Relaxed structures: WNbS2Se2

Biaxial strain was applied to WNbS2Se2 in the (0001) plane. Positive strain is tensile. The atoms and the rest of the lattice relaxed, so that the only stress is the imposed one.

WNbS2Se2 (P3m1), -3% biaxial strain in the (0001) plane, relaxed in PBE+D3(BJ) (VASP):
{"group": "P3m1", "cell": {"a": 3.188, "c": 12.478}, "sites": [["Nb", "1a", 0, 0, 0.2382], ["S", "1a", 0, 0, 0.8851], ["S", "1b", "1/3", "2/3", 0.1115], ["Se", "1a", 0, 0, 0.6222], ["Se", "1b", "1/3", "2/3", 0.3818], ["W", "1b", "1/3", "2/3", 0.7612]]}

WNbS2Se2 (P3m1), -1.5% biaxial strain in the (0001) plane, relaxed in PBE+D3(BJ) (VASP):
{"group": "P3m1", "cell": {"a": 3.237, "c": 12.401}, "sites": [["Nb", "1a", 0, 0, 0.2388], ["S", "1a", 0, 0, 0.8837], ["S", "1b", "1/3", "2/3", 0.113], ["Se", "1a", 0, 0, 0.6222], ["Se", "1b", "1/3", "2/3", 0.3817], ["W", "1b", "1/3", "2/3", 0.7606]]}

WNbS2Se2 (P3m1), +1.5% biaxial strain in the (0001) plane, relaxed in PBE+D3(BJ) (VASP):
{"group": "P3m1", "cell": {"a": 3.336, "c": 12.286}, "sites": [["Nb", "1a", 0, 0, 0.2392], ["S", "1a", 0, 0, 0.8815], ["S", "1b", "1/3", "2/3", 0.1154], ["Se", "1a", 0, 0, 0.6233], ["Se", "1b", "1/3", "2/3", 0.3805], ["W", "1b", "1/3", "2/3", 0.7601]]}

WNbS2Se2 (P3m1), +3% biaxial strain in the (0001) plane, relaxed in PBE+D3(BJ) (VASP):
{"group": "P3m1", "cell": {"a": 3.385, "c": 12.232}, "sites": [["Nb", "1a", 0, 0, 0.2391], ["S", "1a", 0, 0, 0.8806], ["S", "1b", "1/3", "2/3", 0.1163], ["Se", "1a", 0, 0, 0.624], ["Se", "1b", "1/3", "2/3", 0.3799], ["W", "1b", "1/3", "2/3", 0.76]]}

WNbS2Se2 (P3m1), +3% biaxial strain in the (0001) plane, other dimensions held, relaxed in PBE+D3(BJ) (VASP):
{"group": "P3m1", "cell": {"a": 3.385, "c": 12.34}, "sites": [["Nb", "1a", 0, 0, 0.2391], ["S", "1a", 0, 0, 0.8797], ["S", "1b", "1/3", "2/3", 0.1173], ["Se", "1a", 0, 0, 0.625], ["Se", "1b", "1/3", "2/3", 0.3789], ["W", "1b", "1/3", "2/3", 0.76]]}
